Relaxed structures: Ag5CuSn6

Biaxial strain was applied to Ag5CuSn6 in the (0001) plane. Positive strain is tensile. The atoms and the rest of the lattice relaxed, so that the only stress is the imposed one.

Ag5CuSn6 (P-3m1), relaxed in PBE+D3(BJ) (VASP):
{"group": "P-3m1", "cell": {"a": 4.306, "c": 16.407}, "sites": [["Ag", "1b", 0, 0, 0.5], ["Ag", "2c", 0, 0, 0.1592], ["Ag", "2c", 0, 0, 0.3296], ["Cu", "1a", 0, 0, 0], ["Sn", "2d", "1/3", "2/3", 0.0699], ["Sn", "2d", "1/3", "2/3", 0.4138], ["Sn", "2d", "1/3", "2/3", 0.755]]}

Ag5CuSn6 (P-3m1), relaxed in r2SCAN (VASP):
{"group": "P-3m1", "cell": {"a": 4.334, "c": 16.485}, "sites": [["Ag", "1b", 0, 0, 0.5], ["Ag", "2c", 0, 0, 0.1592], ["Ag", "2c", 0, 0, 0.3296], ["Cu", "1a", 0, 0, 0], ["Sn", "2d", "1/3", "2/3", 0.0689], ["Sn", "2d", "1/3", "2/3", 0.4136], ["Sn", "2d", "1/3", "2/3", 0.7543]]}

Ag5CuSn6 (P-3m1), relaxed in vdW-DF-cx (SIESTA):
{"group": "P-3m1", "cell": {"a": 4.35, "c": 16.446}, "sites": [["Ag", "1b", 0, 0, 0.5], ["Ag", "2c", 0, 0, 0.159], ["Ag", "2c", 0, 0, 0.3295], ["Cu", "1a", 0, 0, 0], ["Sn", "2d", "1/3", "2/3", 0.0702], ["Sn", "2d", "1/3", "2/3", 0.4141], ["Sn", "2d", "1/3", "2/3", 0.7556]]}

Ag5CuSn6 (P-3m1), -0.5% biaxial strain in the (0001) plane, relaxed in LDA (GPAW):
{"group": "P-3m1", "cell": {"a": 4.222, "c": 16.16}, "sites": [["Ag", "1b", 0, 0, 0.5], ["Ag", "2c", 0, 0, 0.1593], ["Ag", "2c", 0, 0, 0.3297], ["Cu", "1a", 0, 0, 0], ["Sn", "2d", "1/3", "2/3", 0.0706], ["Sn", "2d", "1/3", "2/3", 0.414], ["Sn", "2d", "1/3", "2/3", 0.755]]}

Ag5CuSn6 (P-3m1), -0.5% biaxial strain in the (0001) plane, relaxed in PBE+D3(BJ) (VASP):
{"group": "P-3m1", "cell": {"a": 4.284, "c": 16.467}, "sites": [["Ag", "1b", 0, 0, 0.5], ["Ag", "2c", 0, 0, 0.1592], ["Ag", "2c", 0, 0, 0.3296], ["Cu", "1a", 0, 0, 0], ["Sn", "2d", "1/3", "2/3", 0.0697], ["Sn", "2d", "1/3", "2/3", 0.4138], ["Sn", "2d", "1/3", "2/3", 0.7551]]}

Ag5CuSn6 (P-3m1), -0.5% biaxial strain in the (0001) plane, relaxed in vdW-DF-cx (SIESTA):
{"group": "P-3m1", "cell": {"a": 4.327, "c": 16.51}, "sites": [["Ag", "1b", 0, 0, 0.5], ["Ag", "2c", 0, 0, 0.159], ["Ag", "2c", 0, 0, 0.3295], ["Cu", "1a", 0, 0, 0], ["Sn", "2d", "1/3", "2/3", 0.0699], ["Sn", "2d", "1/3", "2/3", 0.4141], ["Sn", "2d", "1/3", "2/3", 0.7557]]}

Ag5CuSn6 (P-3m1), -1% biaxial strain in the (0001) plane, relaxed in LDA (GPAW):
{"group": "P-3m1", "cell": {"a": 4.201, "c": 16.218}, "sites": [["Ag", "1b", 0, 0, 0.5], ["Ag", "2c", 0, 0, 0.1592], ["Ag", "2c", 0, 0, 0.3297], ["Cu", "1a", 0, 0, 0], ["Sn", "2d", "1/3", "2/3", 0.0704], ["Sn", "2d", "1/3", "2/3", 0.414], ["Sn", "2d", "1/3", "2/3", 0.7551]]}

Ag5CuSn6 (P-3m1), -1% biaxial strain in the (0001) plane, relaxed in PBE+D3(BJ) (VASP):
{"group": "P-3m1", "cell": {"a": 4.263, "c": 16.532}, "sites": [["Ag", "1b", 0, 0, 0.5], ["Ag", "2c", 0, 0, 0.1591], ["Ag", "2c", 0, 0, 0.3295], ["Cu", "1a", 0, 0, 0], ["Sn", "2d", "1/3", "2/3", 0.0696], ["Sn", "2d", "1/3", "2/3", 0.4138], ["Sn", "2d", "1/3", "2/3", 0.7553]]}

Ag5CuSn6 (P-3m1), -1% biaxial strain in the (0001) plane, relaxed in vdW-DF-cx (SIESTA):
{"group": "P-3m1", "cell": {"a": 4.306, "c": 16.585}, "sites": [["Ag", "1b", 0, 0, 0.5], ["Ag", "2c", 0, 0, 0.1588], ["Ag", "2c", 0, 0, 0.3294], ["Cu", "1a", 0, 0, 0], ["Sn", "2d", "1/3", "2/3", 0.0697], ["Sn", "2d", "1/3", "2/3", 0.4141], ["Sn", "2d", "1/3", "2/3", 0.7558]]}

Ag5CuSn6 (P-3m1), -1.5% biaxial strain in the (0001) plane, relaxed in LDA (GPAW):
{"group": "P-3m1", "cell": {"a": 4.18, "c": 16.297}, "sites": [["Ag", "1b", 0, 0, 0.5], ["Ag", "2c", 0, 0, 0.1592], ["Ag", "2c", 0, 0, 0.3296], ["Cu", "1a", 0, 0, 0], ["Sn", "2d", "1/3", "2/3", 0.0702], ["Sn", "2d", "1/3", "2/3", 0.414], ["Sn", "2d", "1/3", "2/3", 0.7552]]}

Ag5CuSn6 (P-3m1), -1.5% biaxial strain in the (0001) plane, relaxed in PBE+D3(BJ) (VASP):
{"group": "P-3m1", "cell": {"a": 4.241, "c": 16.605}, "sites": [["Ag", "1b", 0, 0, 0.5], ["Ag", "2c", 0, 0, 0.159], ["Ag", "2c", 0, 0, 0.3294], ["Cu", "1a", 0, 0, 0], ["Sn", "2d", "1/3", "2/3", 0.0694], ["Sn", "2d", "1/3", "2/3", 0.4138], ["Sn", "2d", "1/3", "2/3", 0.7554]]}

Ag5CuSn6 (P-3m1), -1.5% biaxial strain in the (0001) plane, relaxed in r2SCAN (VASP):
{"group": "P-3m1", "cell": {"a": 4.269, "c": 16.682}, "sites": [["Ag", "1b", 0, 0, 0.5], ["Ag", "2c", 0, 0, 0.1588], ["Ag", "2c", 0, 0, 0.3295], ["Cu", "1a", 0, 0, 0], ["Sn", "2d", "1/3", "2/3", 0.0684], ["Sn", "2d", "1/3", "2/3", 0.4135], ["Sn", "2d", "1/3", "2/3", 0.7548]]}

Ag5CuSn6 (P-3m1), -1.5% biaxial strain in the (0001) plane, relaxed in vdW-DF-cx (SIESTA):
{"group": "P-3m1", "cell": {"a": 4.284, "c": 16.662}, "sites": [["Ag", "1b", 0, 0, 0.5], ["Ag", "2c", 0, 0, 0.1586], ["Ag", "2c", 0, 0, 0.3293], ["Cu", "1a", 0, 0, 0], ["Sn", "2d", "1/3", "2/3", 0.0696], ["Sn", "2d", "1/3", "2/3", 0.414], ["Sn", "2d", "1/3", "2/3", 0.7559]]}

Ag5CuSn6 (P-3m1), -1.5% biaxial strain in the (0001) plane, other dimensions held, relaxed in LDA (GPAW):
{"group": "P-3m1", "cell": {"a": 4.18, "c": 16.104}, "sites": [["Ag", "1b", 0, 0, 0.5], ["Ag", "2c", 0, 0, 0.1593], ["Ag", "2c", 0, 0, 0.3296], ["Cu", "1a", 0, 0, 0], ["Sn", "2d", "1/3", "2/3", 0.0706], ["Sn", "2d", "1/3", "2/3", 0.414], ["Sn", "2d", "1/3", "2/3", 0.7551]]}

Ag5CuSn6 (P-3m1), -1.5% biaxial strain in the (0001) plane, other dimensions held, relaxed in PBE+D3(BJ) (VASP):
{"group": "P-3m1", "cell": {"a": 4.241, "c": 16.406}, "sites": [["Ag", "1b", 0, 0, 0.5], ["Ag", "2c", 0, 0, 0.1591], ["Ag", "2c", 0, 0, 0.3295], ["Cu", "1a", 0, 0, 0], ["Sn", "2d", "1/3", "2/3", 0.0699], ["Sn", "2d", "1/3", "2/3", 0.4138], ["Sn", "2d", "1/3", "2/3", 0.7552]]}

Ag5CuSn6 (P-3m1), -1.5% biaxial strain in the (0001) plane, other dimensions held, relaxed in vdW-DF-cx (SIESTA):
{"group": "P-3m1", "cell": {"a": 4.284, "c": 16.446}, "sites": [["Ag", "1b", 0, 0, 0.5], ["Ag", "2c", 0, 0, 0.1588], ["Ag", "2c", 0, 0, 0.3294], ["Cu", "1a", 0, 0, 0], ["Sn", "2d", "1/3", "2/3", 0.0701], ["Sn", "2d", "1/3", "2/3", 0.4139], ["Sn", "2d", "1/3", "2/3", 0.7558]]}
